Crystal record: YTi2Co3Si3 (Amm2)

The starting structure is that of TiFeGe (Ima2), with Fe replaced by Co, the Ti on one of its sites replaced by Y, and Ge replaced by Si.

Method
VASP relaxed the atoms and the lattice in PBE, with PBE PAW potentials (Si, Ti_pv, Co, Y_sv), a 520 eV cutoff, Gaussian smearing of 0.1 eV and 5×5×5 k-points along the computed cell's own vectors. The spins are collinear and spin–orbit coupling is left out, so no moment has an orbital part. An atom's moment is the part within a sphere round it, so the atoms' moments needn't add up to the cell's.

Computing times, on virtual CPUs of a shared Intel Xeon server
Method | k-points | Work | Runs | Total CPU time
PBE (VASP) | 5×5×5 | 1 cell of 18 atoms, relaxed | 5 | 3.9 h
A total includes any relaxation, mostly from another method's geometry, and further runs for band edges, spin states, other properties or references, whose cells and meshes can differ.

The PBE formation energy is against the pure elements, each relaxed by the same method, and has no fitted corrections. In a test on known compounds, such values lay typically 0.05 eV per atom from measured enthalpies, and over 0.18 in one case of ten. It doesn't show whether the crystal is stable against other compounds.

Structure
The crystal is orthorhombic (Amm2). Its 18-atom cell in JSON:
{"lattice_angstrom": [[-3.8156, 5.4762, 3.0544], [3.8156, -5.4762, 3.0544], [3.8156, 5.4762, -3.0544]], "species": ["Si", "Si", "Si", "Si", "Si", "Si", "Ti", "Ti", "Ti", "Ti", "Co", "Co", "Co", "Co", "Co", "Co", "Y", "Y"], "fractional": [[0.2248, 0.4748, 0.25], [0.2248, 0.9748, 0.75], [0.5759, 0.7536, 0.8224], [0.9312, 0.7536, 0.1776], [0.9312, 0.2536, 0.6776], [0.5759, 0.2536, 0.3224], [0.2531, 0.2869, 0.4663], [0.8206, 0.7869, 0.5337], [0.8206, 0.2869, 0.0337], [0.2531, 0.7869, 0.9663], [0.0105, 0.0105, 0.0], [0.0105, 0.5105, 0.5], [0.4832, 0.8634, 0.6198], [0.2436, 0.8634, 0.3802], [0.2436, 0.3634, 0.8802], [0.4832, 0.3634, 0.1198], [0.6772, 0.4272, 0.75], [0.6772, 0.9272, 0.25]]}

Spin moments in μB, in the same order of atoms:
PBE: 0.00 0.00 0.00 0.00 0.00 0.00 0.00 0.00 0.00 0.00 0.00 0.00 0.00 0.00 0.00 0.00 0.00 0.00

Results
Property | Method and value
Net spin moment of the 18-atom cell | PBE gives 0.00 μB
Formation energy | PBE gives −0.677 eV/atom
Volume | PBE gives 14.18 Å³ per atom

In PBE the state given has no atom with a moment of 0.1 μB or more, and no gap or one of under 0.1 eV. Its spins started with sizes of 2.5 μB on Co. The crystal was first relaxed from a start with parallel spins, and two other patterns of signs were then tried at that geometry. Both ended with much the same moments as the first. An order that wasn't tried may lie lower. The relaxation kept the symmetry of the atoms and their starting spins. Any distortions of under 0.02 Å were then averaged out. The crystal started in the space group Ima2 and ended in Amm2.